Relaxed structures: GaAl4As5

In GaAl4As5, every As atom was replaced by P or Sb. Each began in the structure of GaAl4As5, and the atoms and the lattice relaxed within its symmetry.

GaAl4As5 (I-4m2), relaxed in LDA (Quantum ESPRESSO):
{"group": "I-4m2", "cell": {"a": 3.986, "c": 28.097}, "sites": [["Al", "4e", 0, 0, 0.1999], ["Al", "4e", 0, 0, 0.4002], ["As", "2c", 0, 0.5, 0.25], ["As", "4f", 0, 0.5, 0.0499], ["As", "4f", 0, 0.5, 0.6498], ["Ga", "2a", 0, 0, 0]]}

GaAl4As5 (I-4m2), relaxed in PBEsol+D3(BJ) (SIESTA):
{"group": "I-4m2", "cell": {"a": 4.008, "c": 28.252}, "sites": [["Al", "4e", 0, 0, 0.2], ["Al", "4e", 0, 0, 0.4001], ["As", "2c", 0, 0.5, 0.25], ["As", "4f", 0, 0.5, 0.0501], ["As", "4f", 0, 0.5, 0.6499], ["Ga", "2a", 0, 0, 0]]}

GaAl4P5 (I-4m2), relaxed in LDA (Quantum ESPRESSO):
{"group": "I-4m2", "cell": {"a": 3.839, "c": 27.087}, "sites": [["Al", "4e", 0, 0, 0.1999], ["Al", "4e", 0, 0, 0.4004], ["Ga", "2a", 0, 0, 0], ["P", "2c", 0, 0.5, 0.25], ["P", "4f", 0, 0.5, 0.0497], ["P", "4f", 0, 0.5, 0.6497]]}

GaAl4Sb5 (I-4m2), relaxed in PBEsol+D3(BJ) (SIESTA):
{"group": "I-4m2", "cell": {"a": 4.34, "c": 30.435}, "sites": [["Al", "4e", 0, 0, 0.1999], ["Al", "4e", 0, 0, 0.4004], ["Ga", "2a", 0, 0, 0], ["Sb", "2c", 0, 0.5, 0.25], ["Sb", "4f", 0, 0.5, 0.0496], ["Sb", "4f", 0, 0.5, 0.6497]]}

GaAl4P5 (I-4m2), held on the lattice of GaAl4As5, relaxed in r2SCAN (VASP):
{"group": "I-4m2", "cell": {"a": 4.016, "c": 28.331}, "sites": [["Al", "4e", 0, 0, 0.2], ["Al", "4e", 0, 0, 0.4001], ["Ga", "2a", 0, 0, 0], ["P", "2c", 0, 0.5, 0.25], ["P", "4f", 0, 0.5, 0.0502], ["P", "4f", 0, 0.5, 0.6499]]}

GaAl4P5 (I-4m2), held on the lattice of GaAl4As5, relaxed in LDA (Quantum ESPRESSO):
{"group": "I-4m2", "cell": {"a": 3.986, "c": 28.097}, "sites": [["Al", "4e", 0, 0, 0.1999], ["Al", "4e", 0, 0, 0.4003], ["Ga", "2a", 0, 0, 0], ["P", "2c", 0, 0.5, 0.25], ["P", "4f", 0, 0.5, 0.0499], ["P", "4f", 0, 0.5, 0.6498]]}
